Relaxed structures: HfZrS4

In HfZrS4, one S atom in 24 (site 2 of 4) was replaced by P, Cl or As. All runs used one cell of 36 atoms, in which the atoms and the lattice relaxed.

P substituting for S (site 2 of 4) in HfZrS4 (P-3m1), 1 in 24, spin-polarized, relaxed in PBE+D3(BJ) (VASP):
{"group": "P31m", "cell": {"a": 6.261, "c": 22.701}, "sites": [["Hf", "3c", 0, 0.6667, 0.3764], ["Hf", "3c", 0, 0.669, 0.6266], ["P", "1a", 0, 0, 0.6926], ["S", "1a", 0, 0, 0.1891], ["S", "1a", 0, 0, 0.44], ["S", "1a", 0, 0, 0.9377], ["S", "2b", "1/3", "2/3", 0.1891], ["S", "2b", "1/3", "2/3", 0.44], ["S", "2b", "1/3", "2/3", 0.6899], ["S", "2b", "1/3", "2/3", 0.9375], ["S", "3c", 0, 0.3308, 0.8079], ["S", "3c", 0, 0.3334, 0.0596], ["S", "3c", 0, 0.3334, 0.3126], ["S", "3c", 0, 0.3337, 0.5623], ["Zr", "3c", 0, 0.6665, 0.8728], ["Zr", "3c", 0, 0.6667, 0.1243]]}

Cl substituting for S (site 2 of 4) in HfZrS4 (P-3m1), 1 in 24, spin-polarized, relaxed in PBE+D3(BJ) (VASP):
{"group": "P31m", "cell": {"a": 6.251, "c": 23.002}, "sites": [["Cl", "1a", 0, 0, 0.689], ["Hf", "3c", 0, 0.6469, 0.6231], ["Hf", "3c", 0, 0.6666, 0.3745], ["S", "1a", 0, 0, 0.1892], ["S", "1a", 0, 0, 0.4377], ["S", "1a", 0, 0, 0.9399], ["S", "2b", "1/3", "2/3", 0.1892], ["S", "2b", "1/3", "2/3", 0.4378], ["S", "2b", "1/3", "2/3", 0.6886], ["S", "2b", "1/3", "2/3", 0.94], ["S", "3c", 0, 0.3242, 0.5614], ["S", "3c", 0, 0.3333, 0.3117], ["S", "3c", 0, 0.3333, 0.061], ["S", "3c", 0, 0.3337, 0.8115], ["Zr", "3c", 0, 0.6667, 0.1251], ["Zr", "3c", 0, 0.6667, 0.8761]]}

As substituting for S (site 2 of 4) in HfZrS4 (P-3m1), 1 in 24, spin-polarized, relaxed in PBE+D3(BJ) (VASP):
{"group": "P31m", "cell": {"a": 6.264, "c": 22.773}, "sites": [["As", "1a", 0, 0, 0.697], ["Hf", "3c", 0, 0.6644, 0.6252], ["Hf", "3c", 0, 0.6667, 0.3758], ["S", "1a", 0, 0, 0.1889], ["S", "1a", 0, 0, 0.4391], ["S", "1a", 0, 0, 0.9384], ["S", "2b", "1/3", "2/3", 0.189], ["S", "2b", "1/3", "2/3", 0.4392], ["S", "2b", "1/3", "2/3", 0.6891], ["S", "2b", "1/3", "2/3", 0.9381], ["S", "3c", 0, 0.3303, 0.8089], ["S", "3c", 0, 0.3312, 0.5617], ["S", "3c", 0, 0.3334, 0.3122], ["S", "3c", 0, 0.3334, 0.0599], ["Zr", "3c", 0, 0.6665, 0.8737], ["Zr", "3c", 0, 0.6667, 0.1245]]}
